Relaxed structures: W2Re2S7Te

In W2Re2S7Te, every W atom was replaced by Ti, Nb or Mo. Each began in the structure of W2Re2S7Te, and the atoms and the lattice relaxed within its symmetry.

W2Re2S7Te (Pm), relaxed in rVV10 (our DFT code):
{"group": "Pm", "cell": {"a": 5.596, "b": 3.244, "c": 12.812, "beta": 90.41}, "sites": [["Re", "1a", 0.3479, 0, 0.2562], ["Re", "1b", 0.1915, 0.5, 0.737], ["S", "1a", 0.3258, 0, 0.6092], ["S", "1a", 0.3356, 0, 0.8664], ["S", "1a", 0.6614, 0, 0.1294], ["S", "1a", 0.6671, 0, 0.3829], ["S", "1b", 0.1621, 0.5, 0.1377], ["S", "1b", 0.1655, 0.5, 0.374], ["S", "1b", 0.8399, 0.5, 0.6226], ["Te", "1b", 0.8431, 0.5, 0.892], ["W", "1a", 0.6474, 0, 0.7365], ["W", "1b", 0.8126, 0.5, 0.2561]]}

W2Re2S7Te (Pm), relaxed in HSE06+D3(BJ) (our DFT code):
{"group": "Pm", "cell": {"a": 5.4, "b": 3.129, "c": 12.235, "beta": 90.26}, "sites": [["Re", "1a", 0.3499, 0, 0.2551], ["Re", "1b", 0.1852, 0.5, 0.7381], ["S", "1a", 0.3277, 0, 0.6078], ["S", "1a", 0.3344, 0, 0.8707], ["S", "1a", 0.6613, 0, 0.1232], ["S", "1a", 0.6664, 0, 0.3866], ["S", "1b", 0.1635, 0.5, 0.1324], ["S", "1b", 0.1649, 0.5, 0.3769], ["S", "1b", 0.8402, 0.5, 0.6175], ["Te", "1b", 0.8413, 0.5, 0.8989], ["W", "1a", 0.6533, 0, 0.7377], ["W", "1b", 0.8117, 0.5, 0.2549]]}

W2Re2S7Te (Pm), relaxed in LDA (SIESTA):
{"group": "Pm", "cell": {"a": 5.411, "b": 3.145, "c": 12.358, "beta": 90.28}, "sites": [["Re", "1a", 0.3475, 0, 0.2571], ["Re", "1b", 0.1829, 0.5, 0.7354], ["S", "1a", 0.3297, 0, 0.606], ["S", "1a", 0.335, 0, 0.8664], ["S", "1a", 0.6622, 0, 0.126], ["S", "1a", 0.6669, 0, 0.388], ["S", "1b", 0.1626, 0.5, 0.1338], ["S", "1b", 0.1649, 0.5, 0.3795], ["S", "1b", 0.8388, 0.5, 0.6151], ["Te", "1b", 0.8396, 0.5, 0.9007], ["W", "1a", 0.6561, 0, 0.7352], ["W", "1b", 0.8138, 0.5, 0.2569]]}

Ti2Re2S7Te (Pm), relaxed in rVV10 (our DFT code):
{"group": "Pm", "cell": {"a": 5.771, "b": 3.222, "c": 12.693, "beta": 90.63}, "sites": [["Re", "1a", 0.3363, 0, 0.7404], ["Re", "1b", 0.172, 0.5, 0.2649], ["S", "1a", 0.3307, 0, 0.3881], ["S", "1a", 0.336, 0, 0.1465], ["S", "1a", 0.6587, 0, 0.6196], ["S", "1a", 0.6621, 0, 0.8625], ["S", "1b", 0.1662, 0.5, 0.6215], ["S", "1b", 0.1726, 0.5, 0.8601], ["S", "1b", 0.8395, 0.5, 0.3822], ["Te", "1b", 0.8411, 0.5, 0.103], ["Ti", "1a", 0.6605, 0, 0.2704], ["Ti", "1b", 0.8242, 0.5, 0.7408]]}

Ti2Re2S7Te (Pm), relaxed in HSE06+D3(BJ) (our DFT code):
{"group": "Pm", "cell": {"a": 5.592, "b": 3.107, "c": 12.158, "beta": 90.59}, "sites": [["Re", "1a", 0.3358, 0, 0.7404], ["Re", "1b", 0.1717, 0.5, 0.2647], ["S", "1a", 0.332, 0, 0.3912], ["S", "1a", 0.3368, 0, 0.1423], ["S", "1a", 0.6591, 0, 0.6162], ["S", "1a", 0.6607, 0, 0.8664], ["S", "1b", 0.1658, 0.5, 0.618], ["S", "1b", 0.1726, 0.5, 0.8636], ["S", "1b", 0.8394, 0.5, 0.3867], ["Te", "1b", 0.8426, 0.5, 0.0992], ["Ti", "1a", 0.6594, 0, 0.2703], ["Ti", "1b", 0.8242, 0.5, 0.7411]]}

Ti2Re2S7Te (Pm), relaxed in LDA (SIESTA):
{"group": "Pm", "cell": {"a": 5.588, "b": 3.129, "c": 12.2, "beta": 90.65}, "sites": [["Re", "1a", 0.3367, 0, 0.7389], ["Re", "1b", 0.1699, 0.5, 0.267], ["S", "1a", 0.332, 0, 0.3936], ["S", "1a", 0.3347, 0, 0.1441], ["S", "1a", 0.6598, 0, 0.6144], ["S", "1a", 0.663, 0, 0.865], ["S", "1b", 0.1664, 0.5, 0.6156], ["S", "1b", 0.1726, 0.5, 0.8628], ["S", "1b", 0.8384, 0.5, 0.3888], ["Te", "1b", 0.838, 0.5, 0.0988], ["Ti", "1a", 0.6615, 0, 0.2714], ["Ti", "1b", 0.827, 0.5, 0.7396]]}

Nb2Re2S7Te (Pm), relaxed in rVV10 (our DFT code):
{"group": "Pm", "cell": {"a": 5.665, "b": 3.287, "c": 12.847, "beta": 90.1}, "sites": [["Nb", "1a", 0.6605, 0, 0.2642], ["Nb", "1b", 0.8346, 0.5, 0.7429], ["Re", "1a", 0.3368, 0, 0.7427], ["Re", "1b", 0.1676, 0.5, 0.2619], ["S", "1a", 0.3221, 0, 0.3851], ["S", "1a", 0.3271, 0, 0.142], ["S", "1a", 0.6591, 0, 0.8669], ["S", "1a", 0.6593, 0, 0.6185], ["S", "1b", 0.1748, 0.5, 0.6218], ["S", "1b", 0.1768, 0.5, 0.8639], ["S", "1b", 0.8417, 0.5, 0.3844], ["Te", "1b", 0.8397, 0.5, 0.1057]]}

Nb2Re2S7Te (Pm), relaxed in HSE06+D3(BJ) (our DFT code):
{"group": "Pm", "cell": {"a": 5.486, "b": 3.178, "c": 12.277, "beta": 90.09}, "sites": [["Nb", "1a", 0.6603, 0, 0.2632], ["Nb", "1b", 0.8353, 0.5, 0.7439], ["Re", "1a", 0.3363, 0, 0.7435], ["Re", "1b", 0.1677, 0.5, 0.261], ["S", "1a", 0.3221, 0, 0.3875], ["S", "1a", 0.3265, 0, 0.1369], ["S", "1a", 0.6582, 0, 0.8717], ["S", "1a", 0.6592, 0, 0.6155], ["S", "1b", 0.1748, 0.5, 0.6189], ["S", "1b", 0.1774, 0.5, 0.8686], ["S", "1b", 0.8419, 0.5, 0.3877], ["Te", "1b", 0.8403, 0.5, 0.1015]]}

Nb2Re2S7Te (Pm), relaxed in LDA (SIESTA):
{"group": "Pm", "cell": {"a": 5.502, "b": 3.197, "c": 12.402, "beta": 90.17}, "sites": [["Nb", "1a", 0.662, 0, 0.2649], ["Nb", "1b", 0.8339, 0.5, 0.7424], ["Re", "1a", 0.3367, 0, 0.7421], ["Re", "1b", 0.1675, 0.5, 0.263], ["S", "1a", 0.3238, 0, 0.3891], ["S", "1a", 0.3268, 0, 0.1396], ["S", "1a", 0.6589, 0, 0.6146], ["S", "1a", 0.6592, 0, 0.8696], ["S", "1b", 0.174, 0.5, 0.6177], ["S", "1b", 0.177, 0.5, 0.8666], ["S", "1b", 0.8418, 0.5, 0.3888], ["Te", "1b", 0.8384, 0.5, 0.1016]]}

Mo2Re2S7Te (Pm), relaxed in rVV10 (our DFT code):
{"group": "Pm", "cell": {"a": 5.615, "b": 3.228, "c": 12.78, "beta": 90.51}, "sites": [["Mo", "1a", 0.6537, 0, 0.7364], ["Mo", "1b", 0.8095, 0.5, 0.2562], ["Re", "1a", 0.3498, 0, 0.2564], ["Re", "1b", 0.1867, 0.5, 0.7365], ["S", "1a", 0.3282, 0, 0.6109], ["S", "1a", 0.3367, 0, 0.8636], ["S", "1a", 0.6588, 0, 0.1285], ["S", "1a", 0.6658, 0, 0.3838], ["S", "1b", 0.1612, 0.5, 0.1382], ["S", "1b", 0.1653, 0.5, 0.3738], ["S", "1b", 0.8413, 0.5, 0.621], ["Te", "1b", 0.843, 0.5, 0.8946]]}

Mo2Re2S7Te (Pm), relaxed in HSE06+D3(BJ) (our DFT code):
{"group": "Pm", "cell": {"a": 5.413, "b": 3.111, "c": 12.226, "beta": 90.35}, "sites": [["Mo", "1a", 0.6553, 0, 0.7378], ["Mo", "1b", 0.8096, 0.5, 0.2548], ["Re", "1a", 0.3522, 0, 0.2552], ["Re", "1b", 0.1832, 0.5, 0.7378], ["S", "1a", 0.3291, 0, 0.609], ["S", "1a", 0.3351, 0, 0.8691], ["S", "1a", 0.6602, 0, 0.1226], ["S", "1a", 0.6668, 0, 0.387], ["S", "1b", 0.1626, 0.5, 0.1331], ["S", "1b", 0.1644, 0.5, 0.3764], ["S", "1b", 0.8403, 0.5, 0.6173], ["Te", "1b", 0.8411, 0.5, 0.8999]]}

Mo2Re2S7Te (Pm), relaxed in LDA (SIESTA):
{"group": "Pm", "cell": {"a": 5.42, "b": 3.134, "c": 12.355, "beta": 90.34}, "sites": [["Mo", "1a", 0.6586, 0, 0.7354], ["Mo", "1b", 0.8118, 0.5, 0.2569], ["Re", "1a", 0.3497, 0, 0.2572], ["Re", "1b", 0.1809, 0.5, 0.735], ["S", "1a", 0.3306, 0, 0.6069], ["S", "1a", 0.3347, 0, 0.865], ["S", "1a", 0.6609, 0, 0.1252], ["S", "1a", 0.6665, 0, 0.3885], ["S", "1b", 0.1626, 0.5, 0.1346], ["S", "1b", 0.1652, 0.5, 0.3789], ["S", "1b", 0.8393, 0.5, 0.6147], ["Te", "1b", 0.8394, 0.5, 0.9017]]}

Ti2Re2S7Te (Pm), held on the lattice of W2Re2S7Te, relaxed in r2SCAN+D3(BJ) (our DFT code):
{"group": "Pm", "cell": {"a": 5.511, "b": 3.202, "c": 12.676, "beta": 90.22}, "sites": [["Re", "1a", 0.3383, 0, 0.2597], ["Re", "1b", 0.1669, 0.5, 0.7355], ["S", "1a", 0.3224, 0, 0.6138], ["S", "1a", 0.3351, 0, 0.8524], ["S", "1a", 0.6631, 0, 0.1379], ["S", "1a", 0.6674, 0, 0.38], ["S", "1b", 0.1737, 0.5, 0.1409], ["S", "1b", 0.1741, 0.5, 0.3778], ["S", "1b", 0.8303, 0.5, 0.617], ["Te", "1b", 0.8399, 0.5, 0.8961], ["Ti", "1a", 0.6622, 0, 0.7299], ["Ti", "1b", 0.8265, 0.5, 0.2591]]}

Ti2Re2S7Te (Pm), held on the lattice of W2Re2S7Te, relaxed in rVV10 (our DFT code):
{"group": "Pm", "cell": {"a": 5.596, "b": 3.243, "c": 12.809, "beta": 90.41}, "sites": [["Re", "1a", 0.3386, 0, 0.2598], ["Re", "1b", 0.1671, 0.5, 0.7352], ["S", "1a", 0.322, 0, 0.6126], ["S", "1a", 0.3366, 0, 0.8528], ["S", "1a", 0.6628, 0, 0.1375], ["S", "1a", 0.6691, 0, 0.3804], ["S", "1b", 0.1719, 0.5, 0.1403], ["S", "1b", 0.1742, 0.5, 0.3785], ["S", "1b", 0.8287, 0.5, 0.6166], ["Te", "1b", 0.8407, 0.5, 0.8975], ["Ti", "1a", 0.6617, 0, 0.7296], ["Ti", "1b", 0.8266, 0.5, 0.2591]]}

Ti2Re2S7Te (Pm), held on the lattice of W2Re2S7Te, relaxed in HSE06+D3(BJ) (our DFT code):
{"group": "Pm", "cell": {"a": 5.401, "b": 3.129, "c": 12.235, "beta": 90.24}, "sites": [["Re", "1a", 0.3375, 0, 0.2597], ["Re", "1b", 0.1671, 0.5, 0.7355], ["S", "1a", 0.3249, 0, 0.6093], ["S", "1a", 0.3367, 0, 0.8577], ["S", "1a", 0.6624, 0, 0.133], ["S", "1a", 0.6683, 0, 0.3843], ["S", "1b", 0.1726, 0.5, 0.3822], ["S", "1b", 0.173, 0.5, 0.1362], ["S", "1b", 0.83, 0.5, 0.6113], ["Te", "1b", 0.8401, 0.5, 0.9021], ["Ti", "1a", 0.6613, 0, 0.7297], ["Ti", "1b", 0.8259, 0.5, 0.2588]]}

Ti2Re2S7Te (Pm), held on the lattice of W2Re2S7Te, relaxed in LDA (SIESTA):
{"group": "Pm", "cell": {"a": 5.412, "b": 3.144, "c": 12.356, "beta": 90.27}, "sites": [["Re", "1a", 0.3381, 0, 0.2616], ["Re", "1b", 0.1663, 0.5, 0.7328], ["S", "1a", 0.3253, 0, 0.6071], ["S", "1a", 0.3359, 0, 0.8547], ["S", "1a", 0.6639, 0, 0.1353], ["S", "1a", 0.6691, 0, 0.3858], ["S", "1b", 0.1716, 0.5, 0.1381], ["S", "1b", 0.1724, 0.5, 0.3843], ["S", "1b", 0.8288, 0.5, 0.6098], ["Te", "1b", 0.8374, 0.5, 0.9015], ["Ti", "1a", 0.6631, 0, 0.7283], ["Ti", "1b", 0.828, 0.5, 0.2606]]}
